Computed properties of Ca4ZnIn (P4/mmm)

Ca4ZnIn was built from Sr4ZnIn (P4/mmm) by replacing Sr by Ca.

Our DFT code relaxed the cell in r2SCAN, with our DFT code's soft PAW datasets, plane waves to 500 eV, Gaussian smearing of 0.1 eV. A copy was also relaxed with PBEsol (our DFT code).

Computing times, on virtual CPUs of a shared AMD EPYC server
Method | k-points | One run
r2SCAN (our DFT code) | 9×9×3 | 36 s on 1 CPU
PBEsol (our DFT code) | 9×9×3 | 18 s on 1 CPU
MS0 (VASP) | 9×9×3 | not given
HSE06 (our DFT code) | 7×7×3 | 45 s on 4 CPUs
One run is the wall time to compute the 6-atom cell from scratch, at fixed geometry with those k-points, plus any analysis of its bands, orbitals and charges, which differs between methods.

The plasma energy is the unscreened one, from the bands' slopes on the Fermi surface, which was sampled on a fine grid of its own, and not on the k-mesh. It is not the plasmon's energy, which is shifted by transitions between bands. Among metals that have been measured, Drude fits to optical data mostly come within 10% of such values for simple and noble metals. They are up to about 40% lower for transition metals and their compounds, and lower still for strongly correlated ones. The mean over directions is a root mean square. The resistivity is only the part that phonons cause in a perfect, ordered crystal, by the Boltzmann equation with harmonic phonons and no thermal expansion. In tests, half of 74 compounds measured 1.1 to 2 times r2SCAN's value, or 1.2 to 2.1 times PBEsol's, in part from their defects. A quarter measured more, carbides often several times as much, and a few about a third less than was computed. The mean over directions is the inverse of the mean conductivity, and is near a polycrystal's value.

data_Ca4ZnIn
_symmetry_space_group_name_H-M 'P4/mmm'
_symmetry_Int_Tables_number 123
_cell_length_a 3.768
_cell_length_b 3.768
_cell_length_c 13.436
_cell_angle_alpha 90
_cell_angle_beta 90
_cell_angle_gamma 90
loop_
_atom_site_label
_atom_site_fract_x
_atom_site_fract_y
_atom_site_fract_z
Zn1 0 0 0
Ca1 0 0 0.356
Ca2 0.5 0.5 0.1297
In1 0.5 0.5 0.5

At 0 K, PBEsol finds no imaginary vibration in a supercell of 108 atoms, though the machine-learned potential PET-MAD-S 1.6 finds it unstable, with imaginary vibration in a supercell of 24 atoms (down to 27i cm⁻¹).

Property | Method and value
Formation energy (eV/atom) | r2SCAN gives −0.285, PBEsol gives −0.253
Volume per atom (Å³) | r2SCAN gives 31.80, PBEsol gives 30.43
Resistivity from phonons at 300 K (mean over directions), in μΩ cm | PBEsol gives 32.0
Drude plasma energy (mean over directions), in eV | r2SCAN gives 4.24, PBEsol gives 4.05

It has no band gap in r2SCAN. It has none in HSE06 either.